Computed properties of Pt4Se3S (P-1)

Pt4Se3S was derived from PtS (P42/m) by replacing 75% of the S by Se in an ordered pattern.

Structure relaxed by HSE06 in the program VASP. Relaxed separately: r2SCAN (VASP) and the machine-learned potential PET-OMat-S.

Computing times, on virtual CPUs of a shared Intel Xeon server
Method | k-points | One run
HSE06 (VASP) | 2×2×2 | 6.8 min on 16 CPUs
r2SCAN (VASP) | 4×4×4 | 3.2 min on 4 CPUs
SCAN (VASP) | 4×4×4 | 11 min on 2 CPUs
HLE17 (VASP) | 4×4×4 | 6.8 min on 2 CPUs
B3PW91 (VASP) | 3×3×2 | 13 min on 16 CPUs
PET-OMat-S | n/a | under 1 s on 1 CPU
One run is the wall time to compute the 16-atom cell from scratch, at fixed geometry with those k-points, plus any analysis of its bands, orbitals and charges, which differs between methods. Semilocal runs correct the energies, forces and stresses of HSE06 (VASP) for a coarse k-mesh, and a single run's time leaves them out.

Spin-orbit coupling is left out of the properties listed below, though the crystal holds Pt. The formation energy's elemental references include the S8 molecule. The HSE06 k-mesh is coarse, which can put its gap about 0.1 eV off.

The crystal is triclinic, P-1 (No. 2), with a = 6.619 Å, b = 6.696 Å, c = 6.839 Å, α = 89.8°, β = 90.0°, γ = 89.6°. Its sites are Se 2i (0.298, 0.187, 0.233), 2i (0.795, 0.308, 0.278), 2i (0.193, 0.689, 0.265); S 2i (0.312, 0.190, 0.782); Pt 1d (1/2, 0, 0), 1g (0, 1/2, 1/2), 2i (0.014, 0.006, 0.756), 2i (0.740, 0.540, 0.005), 2i (0.521, 0.253, 0.513).

Property | Method and value
Band gap (eV) | HSE06 gives 1.05, r2SCAN gives 0.30
Formation energy (eV/atom) | HSE06 gives −0.523, r2SCAN gives −0.406, PET-OMat-S gives −0.317
Volume per atom (Å³) | HSE06 gives 18.94, r2SCAN gives 19.16, PET-OMat-S gives 19.57
Bulk modulus (GPa) | PET-OMat-S gives 123

In HSE06 the gap is indirect; the valence edge is mainly Pt d; the conduction edge is mainly Pt d. The hybrid B3PW91 in the program VASP disagrees on the band gap, giving 1.32 eV. The tight-binding model GFN1-xTB has no result, as its cell changes shape by over a third as it relaxes.

At 0 K, PET-OMat-S finds no imaginary vibration at the zone centre. Its HSE06 energy of mixing from PtS and PtSe in the P42/m structure is +5 meV/atom.